Relaxed structures: CsI3

The amount of Te in CsI3 was varied, by putting it in place of one I atom (4-fold site) in cells of 32 and 16 atoms. In each cell the atoms and the lattice relaxed.

CsI3 (Pnma), relaxed in PBE+D3(BJ) (CP2K):
{"group": "Pnma", "cell": {"a": 10.897, "b": 6.88, "c": 10.201}, "sites": [["Cs", "4c", 0.1762, 0.75, 0.5295], ["I", "4c", 0.0745, 0.25, 0.759], ["I", "4c", 0.1254, 0.75, 0.0487], ["I", "4c", 0.1619, 0.25, 0.3545]]}

Te substituting for I (4-fold site) in CsI3 (Pnma), 4.17% Te, spin-polarized, relaxed in PBE (GPAW):
32
Lattice="0.0431 7.2688 10.6673 0.0431 -7.2688 10.6673 11.1047 -7.2688 0.0448" pbc="T T T"
I 7.393 -5.452 1.431
I 4.867 -1.744 2.822
I 7.028 -1.785 4.77
Cs 9.054 -5.452 5.007
Cs 2.049 -1.868 5.669
I 4.169 -5.452 5.986
Te 3.54 1.817 6.162
I 9.29 -9.083 6.78
I 9.29 -1.82 6.78
I 6.35 -5.452 7.908
I 1.24 1.817 7.987
I 0.732 -5.452 8.081
I 3.794 -1.834 9.292
I 9.838 -5.452 9.971
I 9.678 -12.72 10.074
Cs 7.694 -9.049 10.392
Cs 7.694 -1.854 10.392
Cs 3.569 -5.452 10.94
Cs 3.609 1.817 11.163
I 1.539 -1.799 11.299
I 1.539 5.434 11.299
I 7.472 -5.452 12.061
I 10.466 -9.024 13.28
I 10.466 -1.88 13.28
I 4.91 -1.89 13.489
I 1.745 -5.452 14.446
I 1.917 1.817 14.663
I 7.072 -1.849 15.437
Cs 9.113 -5.452 15.724
Cs 2.092 -1.767 16.336
I 5.969 -5.452 18.523
I 3.837 -1.801 19.959

Te substituting for I (4-fold site) in CsI3 (Pnma), 4.17% Te, spin-polarized, relaxed in PBE+D3(BJ) (CP2K):
32
Lattice="0.0125 6.8959 10.3494 0.0125 -6.8959 10.3494 10.7267 -6.8959 0.0131" pbc="T T T"
I 7.124 -5.172 1.519
I 4.557 -1.658 2.674
I 6.689 -1.698 4.681
Cs 8.82 -5.172 4.866
Cs 1.918 -1.772 5.474
I 4.078 -5.172 5.712
I 8.989 -8.611 6.687
I 8.989 -1.733 6.687
I 6.231 -5.172 7.699
I 1.217 1.724 7.659
I 0.813 -5.172 7.822
I 3.639 -1.726 8.86
I 9.565 -5.172 9.782
I 9.417 -12.068 9.85
Cs 7.326 -8.619 10.049
Cs 7.326 -1.725 10.049
Cs 3.474 -5.172 10.607
Cs 3.464 1.724 10.779
I 1.36 -1.723 10.875
I 1.36 5.171 10.875
I 7.154 -5.172 11.825
I 9.939 -8.588 12.885
I 9.939 -1.756 12.885
I 4.569 -1.789 13.023
I 1.682 -5.172 13.899
I 1.758 1.724 14.077
I 6.702 -1.75 15.031
Cs 8.79 -5.172 15.267
Cs 1.93 -1.676 15.823
Te 3.619 -5.172 16.218
I 5.938 -5.172 18.039
I 3.652 -1.722 19.209

Te substituting for I (4-fold site) in CsI3 (Pnma), 8.33% Te, spin-polarized, relaxed in PBE (GPAW):
16
Lattice="0 7.2634 0 0.1109 0 10.8613 10.9452 0 0.1208" pbc="T T T"
Cs 3.504 1.816 0.491
I 1.488 5.448 0.689
I 7.354 1.816 1.442
I 10.261 5.448 2.761
I 4.809 5.448 2.892
I 1.729 1.816 3.956
I 6.914 5.448 4.899
Cs 8.895 1.816 5.139
Cs 2.054 5.448 5.769
Te 3.624 1.816 6.313
I 9.149 5.448 6.945
I 5.967 1.816 8.05
I 1.32 1.816 8.138
I 3.826 5.448 9.525
I 9.814 1.816 10.225
Cs 7.739 5.448 10.623

Te substituting for I (4-fold site) in CsI3 (Pnma), 8.33% Te, spin-polarized, relaxed in PBE+D3(BJ) (CP2K):
16
Lattice="0 6.9147 0 0.0542 0 10.5324 10.4988 0 0.0646" pbc="T T T"
Cs 3.347 1.729 0.391
I 1.322 5.186 0.566
I 7.02 1.729 1.53
I 4.448 5.186 2.702
I 9.71 5.186 2.671
I 1.671 1.729 3.702
I 6.501 5.186 4.786
Cs 8.575 1.729 5.019
Cs 1.914 5.186 5.565
Te 3.649 1.729 6.003
I 8.776 5.186 6.837
I 1.226 1.729 7.77
I 5.898 1.729 7.898
I 3.597 5.186 9.031
I 9.487 1.729 10.042
Cs 7.283 5.186 10.264
